Relaxed structures from a DFT study of P on O's site in GeO2 (P3121)

They can include metastable forms and reference structures, such as a clean host or a free molecule. Learned potentials proposed many of the starting structures, and made any amorphous part.

A periodic cell (Ge24O47P, charge -1), relaxed in r2SCAN:
72
Lattice="-4.9875 -8.6387 0 -9.9751 0 0 0 0 -11.3487" pbc="T T T"
Ge -8.435 -6.253 -11.089
O -9.311 -4.697 -10.864
O -4.226 -4.609 -10.925
O -1.721 -0.362 -10.86
O -6.754 -0.226 -10.937
O -8.946 -7.598 -10.002
O -13.789 -7.236 -9.976
O -11.333 -2.967 -9.995
O -6.125 -2.743 -9.944
Ge -12.73 -8.561 -9.5
Ge -10.304 -4.287 -9.47
Ge -5.321 -4.292 -9.539
Ge -2.766 -0.135 -9.436
O -11.296 -5.65 -8.963
P -7.095 -5.454 -8.995
O -3.762 -1.51 -9.009
O -8.763 -1.28 -9.022
O -11.72 -8.256 -8.079
O -4.262 -4.073 -8.101
O -6.74 -8.518 -8
O -9.445 -3.816 -8.001
Ge -6.184 -6.87 -7.552
Ge -11.084 -6.696 -7.559
Ge -3.644 -2.522 -7.573
Ge -8.644 -2.309 -7.592
O -4.466 -7.044 -7.092
O -9.41 -6.914 -7.059
O -6.993 -2.596 -7.058
O -1.994 -2.775 -7.012
O -11.944 -6.032 -6.169
O -4.469 -1.732 -6.219
O -9.467 -1.618 -6.191
O -6.857 -6.364 -5.954
Ge -3.661 -6.274 -5.727
Ge -1.144 -1.969 -5.696
Ge -6.13 -1.917 -5.677
Ge -8.57 -6.319 -5.612
O -9.135 -4.711 -5.165
O -4.279 -4.692 -5.241
O -1.803 -0.421 -5.203
O -6.694 -0.328 -5.173
O -13.727 -7.253 -4.254
O -11.199 -2.996 -4.261
O -6.299 -2.989 -4.278
O -8.873 -7.378 -4.223
Ge -10.14 -4.308 -3.765
Ge -5.257 -4.332 -3.812
Ge -2.776 -0.036 -3.792
Ge -12.637 -8.536 -3.742
O -3.779 -1.412 -3.358
O -6.291 -5.662 -3.318
O -8.699 -1.232 -3.268
O -11.148 -5.637 -3.231
O -6.715 -8.312 -2.418
O -11.584 -8.206 -2.366
O -4.235 -3.98 -2.408
O -9.111 -3.891 -2.398
Ge -6.094 -6.736 -1.927
Ge -3.588 -2.416 -1.921
Ge -8.52 -2.32 -1.894
Ge -10.934 -6.655 -1.79
O -4.404 -6.958 -1.447
O -1.907 -2.634 -1.447
O -6.849 -2.534 -1.395
O -9.289 -6.847 -1.25
O -4.356 -1.575 -0.577
O -6.847 -6.012 -0.524
O -11.91 -5.948 -0.496
O -9.397 -1.677 -0.5
Ge -3.618 -6.192 -0.054
Ge -11.078 -1.918 -0.043
Ge -6.018 -1.766 -0.031

A periodic cell (Ge24O47P, charge +1), relaxed in r2SCAN:
72
Lattice="-4.9875 -8.6387 0 -9.9751 0 0 0 0 -11.3487" pbc="T T T"
Ge -8.693 -6.356 -11.317
Ge -3.765 -6.152 -11.228
O -1.794 -0.44 -11.056
O -6.804 -0.254 -10.974
O -9.239 -4.765 -10.795
O -4.553 -4.706 -10.66
O -8.827 -7.502 -9.976
O -11.279 -2.987 -9.976
O -6.257 -2.667 -9.876
O -13.885 -7.326 -9.774
Ge -2.707 -0.159 -9.571
Ge -7.665 -0.047 -9.463
Ge -10.26 -4.308 -9.434
Ge -5.459 -4.103 -9.203
O -11.311 -5.617 -8.91
O -3.753 -1.392 -8.916
O -8.787 -1.282 -8.932
O -6.389 -8.606 -8.366
Ge -5.355 -7.163 -8.372
P -7.066 -5.568 -8.324
O -11.633 -8.288 -8.095
O -9.171 -3.918 -8.071
O -4.178 -3.947 -7.984
Ge -11.09 -6.707 -7.538
Ge -3.508 -2.402 -7.491
Ge -8.565 -2.342 -7.532
O -9.402 -6.919 -7.09
O -6.867 -2.568 -7.105
O -4.333 -7.32 -6.956
O -1.834 -2.671 -7.034
O -7.071 -5.534 -6.698
O -11.928 -6.051 -6.135
O -9.336 -1.713 -6.091
O -4.362 -1.685 -6.117
Ge -8.567 -6.086 -5.785
Ge -13.601 -6.348 -5.656
Ge -6.047 -1.916 -5.664
Ge -11.018 -1.946 -5.627
O -1.688 -0.353 -5.256
O -4.335 -4.795 -5.234
O -9.309 -4.616 -5.194
O -6.696 -0.359 -5.155
O -8.524 -7.127 -4.376
O -6.282 -3.012 -4.301
O -13.777 -7.332 -4.205
O -11.278 -2.963 -4.209
Ge -7.673 -8.585 -3.866
Ge -5.231 -4.327 -3.78
Ge -7.745 -0.037 -3.764
Ge -10.271 -4.329 -3.723
O -3.785 -1.229 -3.351
O -8.766 -1.393 -3.302
O -11.353 -5.624 -3.22
O -6.29 -5.619 -3.229
O -6.709 -8.272 -2.422
O -9.19 -4.014 -2.362
O -4.199 -3.899 -2.42
O -11.795 -8.269 -2.324
Ge -3.569 -2.313 -1.969
Ge -8.541 -2.444 -1.903
Ge -11.248 -6.681 -1.805
Ge -6.151 -6.71 -1.849
O -1.916 -2.689 -1.477
O -9.56 -6.944 -1.375
O -6.859 -2.636 -1.41
O -4.499 -6.932 -1.268
O -9.36 -1.783 -0.481
O -4.383 -1.626 -0.547
O -6.999 -6.127 -0.407
O -12.054 -5.997 -0.36
Ge -11.057 -2.001 -0.086
Ge -6.058 -1.823 -0.064

A periodic cell (Ge24O47P, charge +3), relaxed in r2SCAN:
72
Lattice="-4.9875 -8.6387 0 -9.9751 0 0 0 0 -11.3487" pbc="T T T"
Ge -3.952 -6.229 -11.236
O -6.837 -0.232 -11.055
O -1.893 -0.236 -10.897
O -9.236 -4.454 -10.828
O -4.857 -4.857 -10.674
O -11.375 -2.847 -9.904
O -6.403 -2.616 -9.905
O -13.815 -7.343 -9.721
Ge -7.545 -0.067 -9.467
Ge -10.327 -4.192 -9.45
Ge -5.605 -4.037 -9.28
Ge -7.398 -8.597 -9.241
O -7.635 -6.729 -9.182
O -11.288 -5.581 -8.955
O -8.707 -1.228 -8.878
O -3.704 -1.01 -8.751
O -11.433 -8.264 -8.195
Ge -4.965 -7.31 -8.19
P -6.726 -5.854 -8.25
O -4.262 -3.793 -8.176
O -9.159 -3.936 -8.137
O -1.036 -0.097 -8.127
Ge -11.034 -6.664 -7.572
Ge -8.543 -2.388 -7.549
Ge -3.557 -2.307 -7.529
O -9.361 -6.959 -7.121
O -6.85 -2.671 -7.128
O -1.916 -2.741 -7.054
O -13.769 -7.312 -6.934
O -7.091 -5.747 -6.745
O -9.356 -1.813 -6.106
O -4.388 -1.712 -6.099
O -11.661 -5.993 -6.046
Ge -8.587 -6.225 -5.744
Ge -11.042 -2.039 -5.666
Ge -6.062 -2.008 -5.669
Ge -13.322 -6.309 -5.524
O -4.184 -4.79 -5.276
O -6.766 -0.468 -5.179
O -1.713 -0.461 -5.239
O -9.137 -4.701 -5.061
O -8.607 -7.277 -4.354
O -6.279 -3.121 -4.322
O -11.246 -3.059 -4.217
O -13.686 -7.334 -4.141
Ge -5.192 -4.423 -3.856
Ge -2.762 -0.109 -3.873
Ge -10.329 -4.476 -3.778
Ge -7.79 -0.161 -3.786
O -6.181 -5.837 -3.504
O -8.877 -1.493 -3.352
O -3.853 -1.405 -3.392
O -11.446 -5.711 -3.245
O -6.857 -8.363 -2.396
O -4.263 -4.043 -2.399
O -11.85 -8.412 -2.317
O -9.312 -4.095 -2.226
Ge -6.245 -6.769 -2.006
Ge -3.658 -2.438 -1.973
Ge -11.457 -6.778 -1.811
Ge -8.727 -2.362 -1.842
O -7.07 -2.701 -1.379
O -2.002 -2.638 -1.397
O -9.777 -6.837 -1.256
O -4.727 -7.112 -1.177
O -7.191 -5.797 -0.858
Ge -8.877 -5.399 -0.879
O -4.488 -1.744 -0.569
O -9.553 -1.628 -0.489
O -12.287 -5.982 -0.45
Ge -6.171 -1.829 -0.141
Ge -1.269 -1.834 -0.013

A periodic cell (Ge24O47P, atomic moments summing to 0.5 μB), relaxed in r2SCAN:
72
Lattice="-4.9875 -8.6387 0 -9.9751 0 0 0 0 -11.3487" pbc="T T T"
Ge -8.658 -6.336 -11.333
O -9.31 -4.754 -10.89
O -4.189 -4.582 -10.919
O -1.701 -0.359 -10.868
O -6.759 -0.216 -10.941
O -8.867 -7.481 -9.993
O -11.285 -2.966 -9.962
O -13.775 -7.21 -9.934
O -6.115 -2.715 -9.936
Ge -12.72 -8.556 -9.491
Ge -10.267 -4.306 -9.471
Ge -5.205 -4.186 -9.512
Ge -2.732 -0.084 -9.456
O -11.28 -5.643 -8.953
P -6.97 -5.439 -8.997
O -3.747 -1.43 -8.988
O -8.755 -1.271 -9.013
O -11.698 -8.258 -8.079
O -4.18 -3.996 -8.071
O -9.256 -3.875 -8.085
O -6.717 -8.442 -8.018
Ge -11.077 -6.698 -7.55
Ge -8.596 -2.313 -7.598
Ge -6.133 -6.845 -7.469
Ge -3.569 -2.435 -7.549
O -9.392 -6.898 -7.075
O -6.941 -2.64 -7.085
O -4.431 -7.049 -7.039
O -1.911 -2.695 -7.027
O -11.922 -6.026 -6.155
O -4.427 -1.71 -6.184
O -9.409 -1.643 -6.183
O -6.877 -6.255 -5.95
Ge -3.623 -6.274 -5.673
Ge -11.066 -1.931 -5.664
Ge -6.098 -1.948 -5.691
Ge -8.598 -6.299 -5.607
O -9.19 -4.701 -5.169
O -4.28 -4.712 -5.192
O -6.736 -0.376 -5.215
O -1.749 -0.374 -5.188
O -6.294 -2.995 -4.28
O -8.876 -7.378 -4.238
O -13.761 -7.302 -4.245
O -11.214 -2.966 -4.242
Ge -10.194 -4.313 -3.765
Ge -5.264 -4.331 -3.773
Ge -7.738 -0.014 -3.805
Ge -2.767 -0.022 -3.79
O -3.764 -1.399 -3.356
O -11.259 -5.635 -3.307
O -8.768 -1.349 -3.305
O -6.334 -5.618 -3.229
O -11.714 -8.283 -2.407
O -6.741 -8.289 -2.389
O -9.165 -3.969 -2.371
O -4.232 -3.967 -2.383
Ge -11.099 -6.71 -1.918
Ge -6.125 -6.724 -1.871
Ge -8.55 -2.391 -1.895
Ge -3.585 -2.399 -1.916
O -9.431 -6.976 -1.429
O -4.448 -6.929 -1.383
O -6.873 -2.574 -1.393
O -1.914 -2.642 -1.418
O -4.376 -1.567 -0.574
O -11.911 -5.987 -0.526
O -9.387 -1.713 -0.495
O -6.966 -6.092 -0.445
Ge -6.045 -1.762 -0.053
Ge -3.607 -6.183 -0.019
Ge -11.067 -1.929 -0.029

A periodic cell (Ge24O47P, charge +2, atomic moments summing to 0.6 μB), relaxed in r2SCAN:
72
Lattice="-4.9875 -8.6387 0 -9.9751 0 0 0 0 -11.3487" pbc="T T T"
O -1.739 -0.376 -10.962
O -6.751 -0.47 -10.923
O -9.213 -4.727 -10.823
O -4.291 -4.704 -10.81
O -8.853 -7.374 -10.02
O -13.793 -7.366 -9.89
O -6.261 -3.042 -9.885
O -11.215 -2.928 -9.903
Ge -7.688 -8.607 -9.542
Ge -10.293 -4.343 -9.505
Ge -7.655 -0.101 -9.488
Ge -5.276 -4.422 -9.322
O -8.82 -1.287 -8.897
O -3.691 -1.244 -8.88
O -11.328 -5.575 -8.848
Ge -5.158 -6.808 -8.538
O -6.502 -7.957 -8.39
O -11.636 -8.303 -8.123
P -7.695 -5.119 -8.143
O -9.003 -3.948 -8.106
O -4.167 -3.931 -8.031
Ge -11.135 -6.736 -7.515
Ge -3.528 -2.37 -7.541
Ge -8.538 -2.237 -7.451
O -4.262 -7.202 -7.083
O -9.443 -6.895 -7.064
O -1.839 -2.614 -7.079
O -6.866 -2.547 -7.062
O -7.344 -5.423 -6.639
O -11.912 -6.08 -6.085
O -4.343 -1.71 -6.116
O -9.402 -1.744 -6.036
Ge -13.605 -6.355 -5.654
Ge -8.727 -6.146 -5.631
Ge -6.012 -1.925 -5.618
Ge -1.134 -1.933 -5.609
O -4.368 -4.814 -5.263
O -6.712 -0.375 -5.168
O -1.754 -0.336 -5.225
O -9.423 -4.629 -5.13
O -8.663 -7.221 -4.276
O -6.263 -3.019 -4.267
O -13.817 -7.392 -4.249
O -11.384 -2.939 -4.187
Ge -5.229 -4.361 -3.784
Ge -7.757 -0.066 -3.768
Ge -2.729 -0.001 -3.795
Ge -10.375 -4.287 -3.669
O -6.295 -5.667 -3.273
O -8.761 -1.426 -3.288
O -3.812 -1.291 -3.283
O -11.411 -5.637 -3.221
O -11.762 -8.319 -2.353
O -6.72 -8.301 -2.382
O -4.171 -3.984 -2.426
O -9.289 -4.001 -2.313
Ge -11.154 -6.748 -1.877
Ge -6.115 -6.733 -1.879
Ge -8.565 -2.455 -1.87
Ge -3.583 -2.399 -1.919
O -9.452 -6.94 -1.472
O -4.443 -6.987 -1.362
O -6.9 -2.762 -1.387
O -1.919 -2.695 -1.401
O -4.399 -1.771 -0.479
O -9.367 -1.743 -0.459
O -11.904 -6.127 -0.379
O -6.93 -6.09 -0.434
Ge -8.641 -6.305 -0.058
Ge -3.637 -6.221 -0.015
Ge -6.062 -2.06 -0.004
Ge -11.061 -1.945 -0.045

A periodic cell (Ge24O47P, charge +5), relaxed in r2SCAN:
72
Lattice="-4.9875 -8.6387 0 -9.9751 0 0 0 0 -11.3487" pbc="T T T"
Ge -13.488 -6.094 -11.251
Ge -6.203 -1.896 -11.335
O -3.971 -4.44 -10.86
O -1.877 -0.469 -10.931
O -6.676 -0.287 -10.851
O -8.994 -4.479 -10.82
Ge -3.445 -0.811 -10.251
O -6.233 -3.057 -10.015
O -11.19 -2.956 -9.969
O -13.727 -7.15 -9.861
O -8.919 -7.83 -9.65
Ge -12.76 -8.568 -9.492
Ge -10.162 -4.291 -9.502
Ge -4.631 -3.596 -9.485
O -11.15 -5.695 -9.118
O -3.807 -2.046 -9.081
O -8.778 -1.324 -9.123
P -8.036 -6.953 -8.668
O -11.747 -8.282 -8.056
O -7.101 -8.079 -8.002
O -9.262 -3.932 -8.026
O -4.396 -4.342 -7.895
Ge -11.145 -6.692 -7.681
Ge -8.611 -2.334 -7.687
O -9.376 -6.852 -7.18
O -6.971 -2.544 -7.111
O -4.503 -7.204 -6.786
O -2.005 -2.946 -6.765
Ge -3.721 -3.27 -6.675
Ge -6.175 -7.598 -6.536
O -9.538 -1.506 -6.391
O -11.919 -5.936 -6.284
O -6.968 -6.094 -6.086
O -4.472 -1.806 -6.095
Ge -6.206 -1.821 -5.713
Ge -13.501 -6.282 -5.616
Ge -8.667 -6.146 -5.632
Ge -11.003 -2.032 -5.629
O -4.07 -4.539 -5.261
O -1.682 -0.284 -5.301
O -6.726 -0.216 -5.233
O -9.284 -4.591 -5.134
O -8.879 -7.314 -4.334
O -6.365 -2.923 -4.321
O -13.651 -7.146 -4.103
O -11.079 -2.788 -4.042
Ge -12.652 -8.571 -3.767
Ge -5.211 -4.123 -3.814
Ge -7.716 -8.485 -3.747
Ge -10.252 -4.305 -3.679
O -6.021 -5.64 -3.517
O -8.704 -1.333 -3.43
O -11.33 -5.597 -3.264
O -3.65 -1.252 -3.277
O -6.569 -8.131 -2.487
O -4.248 -3.793 -2.379
O -11.658 -8.303 -2.336
O -9.089 -3.988 -2.254
Ge -5.901 -6.558 -2
Ge -8.501 -2.247 -1.956
Ge -11.137 -6.697 -1.862
Ge -3.467 -2.31 -1.877
O -9.393 -6.762 -1.502
O -6.841 -2.57 -1.47
O -1.841 -2.678 -1.379
O -4.332 -6.814 -1.299
Ge -8.581 -5.338 -0.903
O -6.878 -5.665 -0.821
O -9.323 -1.556 -0.571
O -11.814 -5.948 -0.439
O -4.388 -1.543 -0.403
Ge -10.943 -1.929 -0.02

A periodic cell (Ge24O47P, charge +4, atomic moments summing to 0.8 μB), relaxed in r2SCAN:
72
Lattice="-4.9875 -8.6387 0 -9.9751 0 0 0 0 -11.3487" pbc="T T T"
Ge -8.494 -6.314 -11.339
O -4.364 -4.849 -10.918
O -9.059 -4.717 -10.882
O -6.814 -0.261 -10.898
O -1.717 -0.39 -10.848
O -13.862 -7.19 -10.137
Ge -5.513 -5.864 -9.955
O -11.241 -3.052 -9.962
O -8.593 -7.226 -9.83
O -6.321 -2.751 -9.781
Ge -10.201 -4.406 -9.558
Ge -12.875 -8.578 -9.531
Ge -2.72 -0.057 -9.451
O -11.239 -5.744 -9.095
O -8.933 -1.278 -9.07
O -3.833 -1.339 -8.986
P -6.134 -3.572 -8.502
O -6.613 -8.514 -8.065
O -11.93 -8.261 -8.086
O -9.172 -3.982 -8.148
O -4.697 -3.678 -7.965
Ge -8.784 -2.345 -7.696
Ge -11.184 -6.73 -7.629
Ge -3.616 -2.27 -7.527
O -6.927 -2.635 -7.287
O -9.557 -7.028 -7.033
O -2.006 -2.714 -7.018
O -4.572 -7.111 -6.863
Ge -6.236 -7.585 -6.649
O -12.025 -5.91 -6.311
O -7.092 -6.138 -6.183
O -9.46 -1.679 -6.225
O -4.46 -1.548 -6.162
Ge -8.796 -6.215 -5.672
Ge -11.104 -1.994 -5.658
Ge -3.614 -6.25 -5.614
Ge -6.091 -1.866 -5.63
O -6.894 -0.37 -5.292
O -1.704 -0.259 -5.298
O -4.309 -4.684 -5.201
O -9.311 -4.593 -5.249
O -6.357 -3.012 -4.349
O -13.734 -7.271 -4.185
O -8.858 -7.281 -4.248
O -11.267 -2.879 -4.175
Ge -10.216 -4.252 -3.755
Ge -5.264 -4.289 -3.771
Ge -12.704 -8.628 -3.744
Ge -7.757 -8.535 -3.736
O -11.179 -5.673 -3.368
O -8.709 -1.347 -3.259
O -3.705 -1.314 -3.34
O -6.311 -5.596 -3.206
O -11.52 -8.318 -2.462
O -6.603 -8.265 -2.445
O -9.192 -3.966 -2.362
O -4.262 -3.887 -2.382
Ge -10.859 -6.75 -2.012
Ge -5.92 -6.729 -1.924
Ge -3.596 -2.335 -1.884
Ge -8.568 -2.401 -1.849
O -4.226 -6.974 -1.546
O -9.193 -7.008 -1.446
O -1.949 -2.651 -1.378
O -6.919 -2.704 -1.274
O -11.644 -6.01 -0.576
O -9.4 -1.683 -0.474
O -4.432 -1.617 -0.48
O -6.686 -6.217 -0.314
Ge -13.337 -6.148 -0.247
Ge -11.066 -1.964 0.001
Ge -6.105 -1.799 -0.018

A periodic cell (Ge24O47P, charge +1), relaxed in r2SCAN:
72
Lattice="-4.9875 -8.6387 0 -9.9751 0 0 0 0 -11.3487" pbc="T T T"
Ge -3.835 -6.381 -11.299
Ge -1.15 -1.911 -11.341
O -6.89 -0.096 -11.046
O -9.346 -4.7 -10.925
O -1.706 -0.299 -10.9
O -4.907 -5.091 -10.601
O -8.785 -7.29 -9.968
O -11.268 -2.921 -9.886
O -13.821 -7.329 -9.825
P -6.241 -5.414 -9.734
O -6.242 -2.176 -9.706
Ge -12.666 -8.614 -9.453
Ge -7.652 -8.545 -9.462
Ge -10.247 -4.29 -9.465
O -11.281 -5.588 -8.896
O -3.625 -1.265 -8.922
O -8.799 -1.229 -8.896
Ge -5.891 -3.491 -8.584
O -9.049 -3.931 -8.18
O -11.585 -8.287 -8.103
O -6.615 -8.218 -8.075
O -4.279 -3.692 -7.895
Ge -5.866 -6.636 -7.734
Ge -10.993 -6.716 -7.559
Ge -8.606 -2.343 -7.569
Ge -3.382 -2.231 -7.484
O -9.289 -6.907 -7.182
O -4.273 -6.994 -7.054
O -6.824 -2.639 -7.138
O -1.747 -2.652 -7.02
O -6.805 -5.892 -6.368
O -11.77 -6.123 -6.088
O -4.316 -1.52 -6.134
O -9.251 -1.787 -6.048
Ge -8.43 -6.253 -5.78
Ge -13.46 -6.319 -5.632
Ge -10.937 -2.013 -5.557
Ge -5.936 -1.941 -5.62
O -9.155 -4.749 -5.19
O -6.739 -0.46 -5.176
O -1.653 -0.45 -5.183
O -4.052 -4.731 -5.109
O -8.693 -7.345 -4.406
O -6.213 -3.116 -4.358
O -13.774 -7.41 -4.274
O -11.184 -3.087 -4.2
Ge -2.793 -0.107 -3.881
Ge -10.167 -4.469 -3.767
Ge -5.166 -4.425 -3.779
Ge -7.785 -0.124 -3.78
O -6.216 -5.791 -3.432
O -3.831 -1.453 -3.394
O -11.327 -5.705 -3.293
O -8.767 -1.5 -3.3
O -6.857 -8.403 -2.416
O -11.835 -8.33 -2.352
O -9.163 -4.103 -2.351
O -4.332 -3.985 -2.281
Ge -6.21 -6.83 -2.004
Ge -3.648 -2.399 -1.902
Ge -11.331 -6.717 -1.845
Ge -8.609 -2.508 -1.847
O -4.595 -7.109 -1.358
O -9.684 -7.04 -1.336
O -6.948 -2.666 -1.252
O -2.001 -2.662 -1.346
O -7.137 -6.028 -0.746
O -12.227 -5.885 -0.54
O -9.449 -1.754 -0.496
O -4.448 -1.596 -0.542
Ge -8.743 -6.282 -0.072
Ge -6.13 -1.658 -0.057

A periodic cell (Ge54O107P, charge -1), relaxed in r2SCAN:
162
Lattice="7.4813 -4.3193 -11.3487 0 8.6387 -11.3487 7.4813 4.3193 11.3487" pbc="T T T"
O 8.023 2.632 -17.522
Ge 6.361 2.364 -17.006
O 5.707 3.91 -16.505
O 6.188 1.336 -15.579
O 8.668 5.683 -15.622
Ge 9.72 4.355 -15.161
Ge 7.235 0.004 -15.117
Ge 4.714 4.322 -15.108
O 8.714 2.983 -14.715
O 11.184 7.293 -14.654
O 6.205 7.393 -14.582
O 8.254 0.393 -13.726
O 5.755 4.73 -13.741
O 10.721 4.688 -13.742
Ge 8.896 1.971 -13.279
Ge 11.364 6.249 -13.241
Ge 6.375 6.293 -13.22
O 5.598 1.768 -12.73
O 3.063 6.029 -12.734
O 8.041 6.021 -12.723
O 8.102 2.788 -11.932
O 10.547 6.946 -11.846
O 5.543 6.993 -11.826
Ge 8.846 -1.858 -11.375
Ge 6.447 2.545 -11.384
Ge 3.873 6.746 -11.336
Ge 8.882 6.71 -11.331
O 8.26 -0.274 -10.9
O 10.763 3.979 -10.856
O 5.734 4.094 -10.919
O 3.216 8.311 -10.875
O 8.229 8.271 -10.857
O 13.22 8.26 -10.827
O 8.656 -2.929 -9.973
O 11.189 1.355 -9.954
O 6.365 1.588 -9.933
O 8.702 5.647 -9.931
O 3.688 5.7 -9.924
O 13.677 5.651 -9.948
Ge 7.163 0.041 -9.509
Ge 4.746 4.363 -9.476
Ge 2.2 8.689 -9.478
Ge 7.24 8.658 -9.452
Ge 9.744 4.309 -9.448
Ge 12.169 8.521 -9.417
P 5.38 -1.128 -8.991
O 3.714 3.02 -8.997
O 8.701 2.977 -8.99
O 11.174 7.128 -8.989
O 1.175 7.345 -8.98
O 6.203 7.323 -8.962
O 8.26 0.337 -8.121
O 5.748 4.702 -8.061
O 3.228 9.026 -8.082
O 10.722 4.595 -8.004
O 13.156 8.775 -7.963
O 8.241 9.015 -8.04
Ge 8.858 1.896 -7.598
Ge 3.85 1.988 -7.569
Ge 1.375 6.286 -7.58
Ge 6.387 6.264 -7.562
Ge 6.264 -2.532 -7.539
Ge 11.374 6.161 -7.529
O 7.986 -2.696 -7.091
O 5.507 1.702 -7.052
O 10.521 1.657 -7.057
O 8.052 6.009 -7.059
O 3.049 6.052 -7.085
O 13.036 5.899 -7.02
O 10.47 -1.681 -6.193
O 8.037 2.618 -6.202
O 12.997 2.632 -6.169
O 3.05 2.721 -6.172
O 10.554 6.912 -6.154
O 5.555 6.966 -6.171
O 5.611 -2.033 -5.93
Ge 8.787 -1.936 -5.718
Ge 1.386 2.424 -5.685
Ge 6.374 2.398 -5.679
Ge 11.328 2.381 -5.669
Ge 3.879 6.736 -5.686
Ge 8.882 6.69 -5.657
Ge 3.895 -1.983 -5.606
O 3.309 -0.38 -5.163
O 8.203 -0.357 -5.199
O 0.751 3.986 -5.186
O 5.755 3.976 -5.195
O 10.716 3.955 -5.178
O 3.259 8.313 -5.21
O 8.252 8.266 -5.186
O 1.231 1.344 -4.296
O 3.702 5.676 -4.284
O 6.19 9.978 -4.279
O 11.172 1.342 -4.244
O 6.221 1.374 -4.249
O 8.69 5.644 -4.247
O 11.074 9.921 -4.215
Ge 2.27 0.021 -3.79
Ge 12.21 -0.002 -3.786
Ge 7.274 0.053 -3.75
Ge 4.737 4.337 -3.799
Ge 7.239 8.654 -3.792
Ge 9.749 4.326 -3.746
O 3.694 3.012 -3.3
O 13.7 2.96 -3.338
O 6.188 7.329 -3.306
O 8.695 11.658 -3.294
O 8.743 2.986 -3.225
O 11.162 7.318 -3.243
O 13.265 0.33 -2.41
O 3.269 0.388 -2.381
O 8.325 0.393 -2.371
O 5.745 4.702 -2.394
O 10.797 4.692 -2.373
O 8.246 9.024 -2.39
Ge 13.859 1.916 -1.919
Ge 3.882 1.961 -1.889
Ge 6.381 6.266 -1.91
Ge 11.396 6.258 -1.855
Ge 8.88 10.591 -1.899
Ge 8.985 1.941 -1.806
O 0.581 1.717 -1.429
O 5.554 1.71 -1.403
O 3.081 6.037 -1.417
O 8.061 6.042 -1.438
O 5.553 10.323 -1.398
O 10.633 1.746 -1.271
O 13.057 2.653 -0.55
O 8.059 2.63 -0.463
O 3.055 2.658 -0.498
O 10.55 6.924 -0.453
O 5.571 6.956 -0.5
O 8.046 11.274 -0.5
Ge 6.386 2.392 -0.004
Ge 3.895 6.727 -0.01
Ge 8.861 6.716 -0.016
Ge 6.377 11.03 -0.002
Ge 11.477 2.368 0.219
O 10.618 3.92 0.493
O 5.745 3.961 0.479
O 8.24 8.289 0.474
O 10.987 1.059 1.352
O 6.189 1.341 1.403
O 8.592 5.661 1.372
Ge 4.735 4.331 1.879
Ge 9.642 4.348 1.897
Ge 7.239 8.644 1.887
O 3.692 3.003 2.365
O 8.636 2.995 2.407
O 6.179 7.331 2.382
O 5.744 4.697 3.282
O 8.263 9.023 3.274
O 10.491 4.821 3.371
Ge 8.874 1.945 3.802
Ge 3.845 1.953 3.778
Ge 6.349 6.271 3.784
O 5.517 1.703 4.276
O 10.548 1.726 4.297
O 8.018 6.049 4.283
O 8.037 2.624 5.203
Ge 6.356 2.397 5.664
O 5.709 3.962 6.136
